Hexagonal PdRuSi from first principles

This crystal was derived from PdNiSi (P-62m) by replacing Ni by Ru.

The geometry is from PBE (Quantum ESPRESSO, 45 Ry cutoff) under symmetry constraints. Single-point runs followed with r2SCAN+rVV10 (VASP). Values from the machine-learned potential PET-OMat-S and PBEsol (VASP) follow a separate relaxation.

Computing times, on virtual CPUs of a shared server
Method | k-points | One run
PBE (Quantum ESPRESSO) | 6×6×10 | 2.3 min on 8 CPUs
PBEsol (VASP) | 6×6×10 | not given
r2SCAN+rVV10 (VASP) | 6×6×10 | not given
PET-OMat-S | n/a | under 1 s on 1 CPU
One run is the wall time to compute the 9-atom cell from scratch, at fixed geometry with those k-points, plus any analysis of its bands, orbitals and charges, which differs between methods.

A machine-learned potential finds that this structure, once disturbed, distorts and gains at least 7 meV per atom. The density of states is a broadened average over interpolated bands, and can be 20% or more from the value at the Fermi level itself. The spins were started parallel, and another order may lie lower.

The crystal is hexagonal, P-62m (No. 189), with a = 6.289 Å, c = 3.729 Å. Its sites are Si 2c (1/3, 2/3, 0), 1b (0, 0, 1/2); Ru 3f (0, 0.2587, 0); Pd 3g (0, 0.6017, 1/2).

Formation energy (eV/atom): PBE gives −0.394, PET-OMat-S gives −0.423, PBEsol gives −0.435
Spin moment per atom (μB): PBE gives 0.12, r2SCAN+rVV10 gives 0.20, PBEsol gives 0.10
Volume per atom (Å³): PBE gives 14.19, PET-OMat-S gives 14.16, PBEsol gives 13.71
Bulk modulus (GPa): PET-OMat-S gives 200
Density of states at E_F (states/eV per atom): PBE gives 0.87, r2SCAN+rVV10 gives 0.59, PBEsol gives 0.90

It has no band gap in PBE, and the states at the Fermi level are mainly Ru d and Pd d.

At 0 K, PET-OMat-S finds it unstable, with imaginary vibration in a supercell of 72 atoms (down to 34i cm⁻¹).